Mn3Ni6InGa2 (P-3m1)

The starting structure is that of Ni2MnGa (Fm-3m), with 1/3 of the Ga replaced by In in one ordered arrangement.

We optimised the atoms and lattice with plane-wave PBE, keeping the symmetry. We then ran r2SCAN on the result. For comparison we relaxed it with the machine-learned potential PET-OMat-S.

Computing times, on virtual CPUs of a shared Intel Xeon (Granite Rapids) server
Method | k-points | One run
PBE | 9×9×3 | 70 s on 6 CPUs
r2SCAN | 9×9×3 | 3.6 min on 2 CPUs
PET-OMat-S | n/a | under 1 s on 1 CPU
One run is the wall time to compute the 12-atom cell from scratch, at fixed geometry with those k-points, plus any analysis of its bands, orbitals and charges, which differs between methods.

PBE: This metal's shear constants change too much with the k-mesh or smearing to give. The formation energy's elemental references include antiferromagnetic fcc Mn. Bulk Mn3Ni6InGa2 was computed with parallel spins. At its relaxed geometry under PBE, the lower of two antiparallel starts ends within 15 meV per magnetic atom, so the true order is left open.

Property | Method and value
Formation energy (eV/atom) | PBE gives −0.212, PET-OMat-S gives −0.232
Spin moment per atom (μB) | PBE gives 1.02, r2SCAN gives 1.22
Volume per atom (Å³) | PBE gives 12.79, PET-OMat-S gives 12.68
Bulk modulus (GPa) | PBE gives 148

It has no band gap in PBE, and the states at the Fermi level are mainly Ni d and Mn d.

At 0 K, PBE finds no imaginary vibration at the zone centre, though PET-OMat-S finds almost no stiffness against one strain.

The crystal is trigonal (P-3m1). Its primitive cell in extended XYZ format, in Å:
12
Lattice="4.1541 0 0 -2.0771 3.5976 0 0 0 10.268" pbc="T T T"
Mn 0 0 0
Mn 2.077 1.199 3.369
Mn 0 2.398 6.899
Ni 2.077 1.199 0.85
Ni 0 2.398 9.418
Ni 0 2.398 4.094
Ni 0 0 2.473
Ni 0 0 7.795
Ni 2.077 1.199 6.174
Ga 2.077 1.199 8.62
Ga 0 2.398 1.648
In 0 0 5.134